Relaxed structures: GeSi9C2

A uniaxial stress strained GeSi9C2 along [100]. Positive strain is tensile. Indices refer to the conventional cell of the ordered crystal (Pmm2). On the tetragonal axes of the simpler crystal in which Si and Ge aren't told apart, [100] is of the type <100>. The atoms and the rest of the lattice relaxed, so that the only stress is the imposed one.

GeSi9C2 (Pmm2), relaxed in HSEsol:
{"group": "Pmm2", "cell": {"a": 3.581, "b": 3.581, "c": 15.196}, "sites": [["C", "1a", 0, 0, 0.5242], ["C", "1d", 0.5, 0.5, 0.6416], ["Ge", "1d", 0.5, 0.5, 0.9895], ["Si", "1a", 0, 0, 0.1789], ["Si", "1a", 0, 0, 0.8005], ["Si", "1b", 0, 0.5, 0.2724], ["Si", "1b", 0, 0.5, 0.5829], ["Si", "1b", 0, 0.5, 0.8931], ["Si", "1c", 0.5, 0, 0.0858], ["Si", "1c", 0.5, 0, 0.4595], ["Si", "1c", 0.5, 0, 0.7063], ["Si", "1d", 0.5, 0.5, 0.3654]]}

GeSi9C2 (Pmm2), +0.8% uniaxial strain along [100], relaxed in r2SCAN:
{"group": "Pmm2", "cell": {"a": 3.6, "b": 3.632, "c": 15.253}, "sites": [["C", "1a", 0, 0, 0.4765], ["C", "1d", 0.5, 0.5, 0.3579], ["Ge", "1d", 0.5, 0.5, 0.0105], ["Si", "1a", 0, 0, 0.1989], ["Si", "1a", 0, 0, 0.8216], ["Si", "1b", 0, 0.5, 0.2923], ["Si", "1b", 0, 0.5, 0.5416], ["Si", "1b", 0, 0.5, 0.9139], ["Si", "1c", 0.5, 0, 0.1061], ["Si", "1c", 0.5, 0, 0.4171], ["Si", "1c", 0.5, 0, 0.7279], ["Si", "1d", 0.5, 0.5, 0.6357]]}

GeSi9C2 (Pmm2), +0.8% uniaxial strain along [100], relaxed in PBEsol:
{"group": "Pmm2", "cell": {"a": 3.595, "b": 3.627, "c": 15.151}, "sites": [["C", "1a", 0, 0, 0.4749], ["C", "1d", 0.5, 0.5, 0.3598], ["Ge", "1d", 0.5, 0.5, 0.0114], ["Si", "1a", 0, 0, 0.2013], ["Si", "1a", 0, 0, 0.8207], ["Si", "1b", 0, 0.5, 0.2957], ["Si", "1b", 0, 0.5, 0.5382], ["Si", "1b", 0, 0.5, 0.9136], ["Si", "1c", 0.5, 0, 0.1079], ["Si", "1c", 0.5, 0, 0.4171], ["Si", "1c", 0.5, 0, 0.726], ["Si", "1d", 0.5, 0.5, 0.6334]]}

GeSi9C2 (Pmm2), +0.8% uniaxial strain along [100], relaxed in HSEsol:
{"group": "Pmm2", "cell": {"a": 3.578, "b": 3.609, "c": 15.149}, "sites": [["C", "1a", 0, 0, 0.4757], ["C", "1d", 0.5, 0.5, 0.3588], ["Ge", "1d", 0.5, 0.5, 0.0109], ["Si", "1a", 0, 0, 0.2], ["Si", "1a", 0, 0, 0.8212], ["Si", "1b", 0, 0.5, 0.2938], ["Si", "1b", 0, 0.5, 0.5401], ["Si", "1b", 0, 0.5, 0.9139], ["Si", "1c", 0.5, 0, 0.1068], ["Si", "1c", 0.5, 0, 0.4171], ["Si", "1c", 0.5, 0, 0.7272], ["Si", "1d", 0.5, 0.5, 0.6346]]}

GeSi9C2 (Pmm2), +0.8% uniaxial strain along [100], relaxed in HSE06:
{"group": "Pmm2", "cell": {"a": 3.594, "b": 3.625, "c": 15.236}, "sites": [["C", "1a", 0, 0, 0.4761], ["C", "1d", 0.5, 0.5, 0.3584], ["Ge", "1d", 0.5, 0.5, 0.0106], ["Si", "1a", 0, 0, 0.1995], ["Si", "1a", 0, 0, 0.8212], ["Si", "1b", 0, 0.5, 0.2931], ["Si", "1b", 0, 0.5, 0.541], ["Si", "1b", 0, 0.5, 0.9137], ["Si", "1c", 0.5, 0, 0.1066], ["Si", "1c", 0.5, 0, 0.4172], ["Si", "1c", 0.5, 0, 0.7275], ["Si", "1d", 0.5, 0.5, 0.6351]]}

GeSi9C2 (Pmm2), +1.6% uniaxial strain along [100], relaxed in r2SCAN:
{"group": "Pmm2", "cell": {"a": 3.597, "b": 3.661, "c": 15.21}, "sites": [["C", "1a", 0, 0, 0.4764], ["C", "1d", 0.5, 0.5, 0.3582], ["Ge", "1d", 0.5, 0.5, 0.0108], ["Si", "1a", 0, 0, 0.1993], ["Si", "1a", 0, 0, 0.8218], ["Si", "1b", 0, 0.5, 0.2923], ["Si", "1b", 0, 0.5, 0.5413], ["Si", "1b", 0, 0.5, 0.9136], ["Si", "1c", 0.5, 0, 0.106], ["Si", "1c", 0.5, 0, 0.4171], ["Si", "1c", 0.5, 0, 0.7274], ["Si", "1d", 0.5, 0.5, 0.6358]]}

GeSi9C2 (Pmm2), +1.6% uniaxial strain along [100], relaxed in PBEsol:
{"group": "Pmm2", "cell": {"a": 3.589, "b": 3.655, "c": 15.096}, "sites": [["C", "1a", 0, 0, 0.4747], ["C", "1d", 0.5, 0.5, 0.3604], ["Ge", "1d", 0.5, 0.5, 0.012], ["Si", "1a", 0, 0, 0.2022], ["Si", "1a", 0, 0, 0.8208], ["Si", "1b", 0, 0.5, 0.2961], ["Si", "1b", 0, 0.5, 0.5372], ["Si", "1b", 0, 0.5, 0.9132], ["Si", "1c", 0.5, 0, 0.108], ["Si", "1c", 0.5, 0, 0.4171], ["Si", "1c", 0.5, 0, 0.7252], ["Si", "1d", 0.5, 0.5, 0.6331]]}

GeSi9C2 (Pmm2), +1.6% uniaxial strain along [100], relaxed in HSEsol:
{"group": "Pmm2", "cell": {"a": 3.575, "b": 3.638, "c": 15.099}, "sites": [["C", "1a", 0, 0, 0.4755], ["C", "1d", 0.5, 0.5, 0.3592], ["Ge", "1d", 0.5, 0.5, 0.0112], ["Si", "1a", 0, 0, 0.2005], ["Si", "1a", 0, 0, 0.8213], ["Si", "1b", 0, 0.5, 0.2941], ["Si", "1b", 0, 0.5, 0.5395], ["Si", "1b", 0, 0.5, 0.9136], ["Si", "1c", 0.5, 0, 0.1068], ["Si", "1c", 0.5, 0, 0.4171], ["Si", "1c", 0.5, 0, 0.7266], ["Si", "1d", 0.5, 0.5, 0.6345]]}

GeSi9C2 (Pmm2), +1.6% uniaxial strain along [100], relaxed in HSE06:
{"group": "Pmm2", "cell": {"a": 3.591, "b": 3.653, "c": 15.19}, "sites": [["C", "1a", 0, 0, 0.476], ["C", "1d", 0.5, 0.5, 0.3587], ["Ge", "1d", 0.5, 0.5, 0.0109], ["Si", "1a", 0, 0, 0.1999], ["Si", "1a", 0, 0, 0.8213], ["Si", "1b", 0, 0.5, 0.2932], ["Si", "1b", 0, 0.5, 0.5406], ["Si", "1b", 0, 0.5, 0.9134], ["Si", "1c", 0.5, 0, 0.1066], ["Si", "1c", 0.5, 0, 0.4172], ["Si", "1c", 0.5, 0, 0.7271], ["Si", "1d", 0.5, 0.5, 0.6351]]}

GeSi9C2 (Pmm2), +2.4% uniaxial strain along [100], relaxed in r2SCAN:
{"group": "Pmm2", "cell": {"a": 3.595, "b": 3.689, "c": 15.166}, "sites": [["C", "1a", 0, 0, 0.4763], ["C", "1d", 0.5, 0.5, 0.3585], ["Ge", "1d", 0.5, 0.5, 0.0111], ["Si", "1a", 0, 0, 0.1996], ["Si", "1a", 0, 0, 0.8219], ["Si", "1b", 0, 0.5, 0.2923], ["Si", "1b", 0, 0.5, 0.541], ["Si", "1b", 0, 0.5, 0.9133], ["Si", "1c", 0.5, 0, 0.1059], ["Si", "1c", 0.5, 0, 0.4172], ["Si", "1c", 0.5, 0, 0.7271], ["Si", "1d", 0.5, 0.5, 0.6359]]}

GeSi9C2 (Pmm2), +2.4% uniaxial strain along [100], relaxed in PBEsol:
{"group": "Pmm2", "cell": {"a": 3.585, "b": 3.684, "c": 15.036}, "sites": [["C", "1a", 0, 0, 0.4745], ["C", "1d", 0.5, 0.5, 0.3611], ["Ge", "1d", 0.5, 0.5, 0.0125], ["Si", "1a", 0, 0, 0.2031], ["Si", "1a", 0, 0, 0.8208], ["Si", "1b", 0, 0.5, 0.2968], ["Si", "1b", 0, 0.5, 0.536], ["Si", "1b", 0, 0.5, 0.9128], ["Si", "1c", 0.5, 0, 0.1082], ["Si", "1c", 0.5, 0, 0.4171], ["Si", "1c", 0.5, 0, 0.7244], ["Si", "1d", 0.5, 0.5, 0.6328]]}

GeSi9C2 (Pmm2), +2.4% uniaxial strain along [100], relaxed in HSEsol:
{"group": "Pmm2", "cell": {"a": 3.572, "b": 3.667, "c": 15.049}, "sites": [["C", "1a", 0, 0, 0.4754], ["C", "1d", 0.5, 0.5, 0.3597], ["Ge", "1d", 0.5, 0.5, 0.0115], ["Si", "1a", 0, 0, 0.201], ["Si", "1a", 0, 0, 0.8214], ["Si", "1b", 0, 0.5, 0.2943], ["Si", "1b", 0, 0.5, 0.539], ["Si", "1b", 0, 0.5, 0.9133], ["Si", "1c", 0.5, 0, 0.1067], ["Si", "1c", 0.5, 0, 0.4172], ["Si", "1c", 0.5, 0, 0.7261], ["Si", "1d", 0.5, 0.5, 0.6345]]}

GeSi9C2 (Pmm2), +2.4% uniaxial strain along [100], relaxed in HSE06:
{"group": "Pmm2", "cell": {"a": 3.589, "b": 3.682, "c": 15.141}, "sites": [["C", "1a", 0, 0, 0.4759], ["C", "1d", 0.5, 0.5, 0.3591], ["Ge", "1d", 0.5, 0.5, 0.0112], ["Si", "1a", 0, 0, 0.2004], ["Si", "1a", 0, 0, 0.8214], ["Si", "1b", 0, 0.5, 0.2934], ["Si", "1b", 0, 0.5, 0.5401], ["Si", "1b", 0, 0.5, 0.9131], ["Si", "1c", 0.5, 0, 0.1065], ["Si", "1c", 0.5, 0, 0.4172], ["Si", "1c", 0.5, 0, 0.7266], ["Si", "1d", 0.5, 0.5, 0.6351]]}

GeSi9C2 (Pmm2), +2.4% uniaxial strain along [100], other dimensions held, relaxed in r2SCAN:
{"group": "Pmm2", "cell": {"a": 3.604, "b": 3.689, "c": 15.293}, "sites": [["C", "1a", 0, 0, 0.4766], ["C", "1d", 0.5, 0.5, 0.358], ["Ge", "1d", 0.5, 0.5, 0.0108], ["Si", "1a", 0, 0, 0.1991], ["Si", "1a", 0, 0, 0.8219], ["Si", "1b", 0, 0.5, 0.2918], ["Si", "1b", 0, 0.5, 0.5417], ["Si", "1b", 0, 0.5, 0.9134], ["Si", "1c", 0.5, 0, 0.1057], ["Si", "1c", 0.5, 0, 0.4172], ["Si", "1c", 0.5, 0, 0.7275], ["Si", "1d", 0.5, 0.5, 0.6362]]}

GeSi9C2 (Pmm2), +2.4% uniaxial strain along [100], other dimensions held, relaxed in PBEsol:
{"group": "Pmm2", "cell": {"a": 3.602, "b": 3.684, "c": 15.197}, "sites": [["C", "1a", 0, 0, 0.475], ["C", "1d", 0.5, 0.5, 0.3601], ["Ge", "1d", 0.5, 0.5, 0.0119], ["Si", "1a", 0, 0, 0.2018], ["Si", "1a", 0, 0, 0.821], ["Si", "1b", 0, 0.5, 0.2954], ["Si", "1b", 0, 0.5, 0.5378], ["Si", "1b", 0, 0.5, 0.9131], ["Si", "1c", 0.5, 0, 0.1076], ["Si", "1c", 0.5, 0, 0.4171], ["Si", "1c", 0.5, 0, 0.7255], ["Si", "1d", 0.5, 0.5, 0.6337]]}

GeSi9C2 (Pmm2), +2.4% uniaxial strain along [100], other dimensions held, relaxed in HSEsol:
{"group": "Pmm2", "cell": {"a": 3.582, "b": 3.667, "c": 15.194}, "sites": [["C", "1a", 0, 0, 0.4758], ["C", "1d", 0.5, 0.5, 0.359], ["Ge", "1d", 0.5, 0.5, 0.0112], ["Si", "1a", 0, 0, 0.2003], ["Si", "1a", 0, 0, 0.8215], ["Si", "1b", 0, 0.5, 0.2935], ["Si", "1b", 0, 0.5, 0.5399], ["Si", "1b", 0, 0.5, 0.9134], ["Si", "1c", 0.5, 0, 0.1064], ["Si", "1c", 0.5, 0, 0.4172], ["Si", "1c", 0.5, 0, 0.7267], ["Si", "1d", 0.5, 0.5, 0.635]]}

GeSi9C2 (Pmm2), +2.4% uniaxial strain along [100], other dimensions held, relaxed in HSE06:
{"group": "Pmm2", "cell": {"a": 3.596, "b": 3.682, "c": 15.281}, "sites": [["C", "1a", 0, 0, 0.4763], ["C", "1d", 0.5, 0.5, 0.3585], ["Ge", "1d", 0.5, 0.5, 0.0109], ["Si", "1a", 0, 0, 0.1998], ["Si", "1a", 0, 0, 0.8215], ["Si", "1b", 0, 0.5, 0.2926], ["Si", "1b", 0, 0.5, 0.541], ["Si", "1b", 0, 0.5, 0.9132], ["Si", "1c", 0.5, 0, 0.1062], ["Si", "1c", 0.5, 0, 0.4172], ["Si", "1c", 0.5, 0, 0.7271], ["Si", "1d", 0.5, 0.5, 0.6356]]}
